Relaxed structures: TaAs2

One point defect at a time was put into TaAs2: As vacancy (5-fold site); Ta vacancy. The perfect cell has 36 atoms. Its lattice was held, and the atoms relaxed.

A neutral As vacancy (5-fold site) in TaAs2 (C2/m), 36-atom cell, relaxed in r2SCAN (VASP):
35
Lattice="0.8288 5.13 6.769 0.8288 -5.13 6.769 9.3697 0 -0.0256" pbc="T T T"
As 1.215 0.063 0.223
Ta 6.744 0.063 2.059
As 8.735 -1.666 2.637
As 8.735 1.791 2.637
As 1.6 0.063 4.029
As 6.121 -1.623 4.055
As 6.121 1.749 4.055
Ta 8.139 -3.358 4.701
Ta 3.487 -1.714 4.717
Ta 8.198 0.063 4.677
Ta 3.487 1.839 4.717
Ta 8.139 3.483 4.701
As 8.995 -1.637 6.548
As 4.311 0.063 6.544
As 8.995 1.763 6.548
As 4.299 -3.387 6.601
As 4.299 3.512 6.601
As 2.024 -1.641 6.943
As 6.719 0.063 6.92
As 2.024 1.767 6.943
As 6.702 -3.37 6.966
As 6.702 3.495 6.966
Ta 2.829 -3.28 8.834
Ta 7.556 -1.644 8.801
Ta 2.883 0.063 8.82
Ta 7.556 1.77 8.801
Ta 2.829 3.406 8.834
As 4.885 -1.701 9.432
As 9.567 0.063 9.421
As 4.885 1.827 9.433
As 6.968 0.063 10.848
As 2.275 -1.627 10.882
As 2.275 1.752 10.882
Ta 4.297 0.063 11.468
As 9.829 0.063 13.342

A neutral As vacancy (5-fold site) in TaAs2 (C2/m), 36-atom cell, relaxed in PBEsol (VASP):
35
Lattice="0.8379 5.0623 6.7349 0.8379 -5.0623 6.7349 9.3406 0 -0.0093" pbc="T T T"
As 1.213 0.062 0.214
Ta 6.707 0.062 2.073
As 8.72 -1.642 2.616
As 8.72 1.765 2.616
As 1.563 0.062 4.049
As 6.108 -1.611 4.072
As 6.108 1.735 4.072
Ta 8.125 -3.314 4.683
Ta 3.484 -1.676 4.682
Ta 8.182 0.062 4.658
Ta 3.484 1.8 4.682
Ta 8.125 3.437 4.683
As 8.976 -1.617 6.534
As 4.301 0.062 6.523
As 8.976 1.741 6.534
As 4.288 -3.336 6.568
As 4.288 3.46 6.568
As 6.699 -3.324 6.935
As 2.045 -1.623 6.908
As 6.72 0.062 6.891
As 2.045 1.747 6.908
As 6.699 3.448 6.935
Ta 2.843 -3.259 8.802
Ta 7.551 -1.621 8.772
Ta 2.892 0.062 8.784
Ta 7.551 1.745 8.772
Ta 2.843 3.383 8.802
As 4.897 -1.679 9.368
As 9.568 0.062 9.369
As 4.897 1.803 9.368
As 2.279 -1.609 10.846
As 6.955 0.062 10.821
As 2.279 1.733 10.846
Ta 4.303 0.062 11.404
As 9.809 0.062 13.297

A neutral Ta vacancy in TaAs2 (C2/m), 36-atom cell, relaxed in r2SCAN (VASP):
35
Lattice="0.8288 5.13 6.769 0.8288 -5.13 6.769 9.3697 0 -0.0256" pbc="T T T"
As 1.181 0.063 0.214
As 8.726 -1.662 2.642
As 4.038 0.063 2.646
As 8.726 1.787 2.642
As 6.176 -1.661 4.125
As 1.489 0.063 4.088
As 6.176 1.786 4.125
Ta 8.122 0.063 4.608
Ta 8.153 -3.395 4.728
Ta 3.499 -1.66 4.702
Ta 3.499 1.785 4.702
Ta 8.153 3.521 4.728
As 8.994 -1.627 6.525
As 8.994 1.752 6.525
As 4.324 -3.377 6.566
As 4.314 0.063 6.553
As 4.324 3.502 6.566
As 2.038 -1.659 6.947
As 6.725 0.063 6.921
As 2.038 1.784 6.947
As 6.763 -3.296 6.962
As 6.763 3.421 6.962
Ta 2.855 -3.367 8.818
Ta 7.566 -1.618 8.82
Ta 2.867 0.063 8.808
Ta 7.566 1.744 8.82
Ta 2.855 3.492 8.818
As 4.889 -1.64 9.426
As 9.589 0.063 9.434
As 4.889 1.766 9.426
As 2.251 -1.663 10.836
As 2.251 1.788 10.836
As 6.954 0.063 10.869
Ta 4.295 0.063 11.475
As 9.724 0.063 13.364

A neutral Ta vacancy in TaAs2 (C2/m), 36-atom cell, relaxed in PBEsol (VASP):
35
Lattice="0.8379 5.0623 6.7349 0.8379 -5.0623 6.7349 9.3406 0 -0.0093" pbc="T T T"
As 1.191 0.062 0.209
As 8.705 -1.628 2.613
As 4.053 0.062 2.61
As 8.705 1.752 2.613
As 6.149 -1.633 4.124
As 1.477 0.062 4.09
As 6.149 1.757 4.124
Ta 8.106 0.062 4.595
Ta 8.134 -3.346 4.711
Ta 3.495 -1.638 4.673
Ta 3.495 1.762 4.673
Ta 8.134 3.47 4.711
As 4.316 -3.331 6.542
As 8.969 -1.602 6.511
As 4.303 0.062 6.527
As 8.969 1.726 6.511
As 4.316 3.454 6.542
As 2.049 -1.638 6.91
As 6.721 0.062 6.895
As 2.049 1.762 6.91
As 6.761 -3.275 6.954
As 6.761 3.399 6.954
Ta 2.864 -3.321 8.784
Ta 7.558 -1.592 8.795
Ta 2.875 0.062 8.774
Ta 7.558 1.716 8.795
Ta 2.864 3.445 8.784
As 4.901 -1.618 9.363
As 9.588 0.062 9.387
As 4.901 1.741 9.363
As 2.256 -1.64 10.806
As 6.943 0.062 10.849
As 2.256 1.764 10.806
Ta 4.297 0.062 11.412
As 9.722 0.062 13.324
